Relaxed structures: YScGaN3

Biaxial strain was applied to YScGaN3 in the (001) plane. Positive strain is tensile. Indices refer to the conventional cell of the ordered crystal (Cm). The atoms and the rest of the lattice relaxed, so that the only stress is the imposed one.

YScGaN3 (Cm), -1% biaxial strain in the (001) plane, relaxed in PBEsol (VASP):
{"group": "Cm", "cell": {"a": 14.181, "b": 3.177, "c": 6.372, "beta": 102.61}, "sites": [["Ga", "2a", 0.0163, 0, 0.0115], ["Ga", "2a", 0.1717, 0.5, 0.8393], ["N", "2a", 0.0052, 0.5, 0.2429], ["N", "2a", 0.1617, 0, 0.0674], ["N", "2a", 0.1674, 0, 0.574], ["N", "2a", 0.3172, 0.5, 0.8907], ["N", "2a", 0.3289, 0.5, 0.4204], ["N", "2a", 0.4995, 0, 0.7842], ["Sc", "2a", 0.1666, 0.5, 0.3299], ["Sc", "2a", 0.3253, 0, 0.6625], ["Y", "2a", 0.0042, 0, 0.5231], ["Y", "2a", 0.336, 0, 0.154]]}

YScGaN3 (Cm), -2% biaxial strain in the (001) plane, relaxed in PBEsol (VASP):
{"group": "Cm", "cell": {"a": 14.038, "b": 3.145, "c": 6.408, "beta": 102.54}, "sites": [["Ga", "2a", 0.0153, 0, 0.0111], ["Ga", "2a", 0.1704, 0.5, 0.8395], ["N", "2a", 0.0011, 0.5, 0.785], ["N", "2a", 0.0049, 0.5, 0.2421], ["N", "2a", 0.1619, 0, 0.0686], ["N", "2a", 0.1676, 0, 0.5742], ["N", "2a", 0.3182, 0.5, 0.8907], ["N", "2a", 0.3293, 0.5, 0.4207], ["Sc", "2a", 0.1666, 0.5, 0.3296], ["Sc", "2a", 0.3252, 0, 0.6628], ["Y", "2a", 0.0037, 0, 0.5223], ["Y", "2a", 0.3356, 0, 0.1534]]}

YScGaN3 (Cm), -3% biaxial strain in the (001) plane, relaxed in PBEsol (VASP):
{"group": "Cm", "cell": {"a": 13.895, "b": 3.113, "c": 6.446, "beta": 102.51}, "sites": [["Ga", "2a", 0.3306, 0, 0.1601], ["Ga", "2a", 0.4859, 0.5, 0.9896], ["N", "2a", 0.1704, 0, 0.579], ["N", "2a", 0.1806, 0, 0.1092], ["N", "2a", 0.3321, 0.5, 0.4257], ["N", "2a", 0.3381, 0.5, 0.9306], ["N", "2a", 0.4953, 0, 0.7584], ["N", "2a", 0.4977, 0, 0.2146], ["Sc", "2a", 0.1746, 0.5, 0.3367], ["Sc", "2a", 0.3334, 0, 0.6705], ["Y", "2a", 0.1647, 0.5, 0.847], ["Y", "2a", 0.4966, 0.5, 0.4785]]}

YScGaN3 (Cm), -3% biaxial strain in the (001) plane, other dimensions held, relaxed in PBEsol (VASP):
{"group": "Cm", "cell": {"a": 13.895, "b": 3.113, "c": 6.328, "beta": 102.34}, "sites": [["Ga", "2a", 0.3298, 0, 0.1633], ["Ga", "2a", 0.4863, 0.5, 0.9893], ["N", "2a", 0.1709, 0, 0.5794], ["N", "2a", 0.1802, 0, 0.1089], ["N", "2a", 0.3321, 0.5, 0.4222], ["N", "2a", 0.3383, 0.5, 0.9315], ["N", "2a", 0.4951, 0, 0.7574], ["N", "2a", 0.4997, 0, 0.2148], ["Sc", "2a", 0.1736, 0.5, 0.3368], ["Sc", "2a", 0.3333, 0, 0.6717], ["Y", "2a", 0.1644, 0.5, 0.8467], ["Y", "2a", 0.4964, 0.5, 0.4781]]}
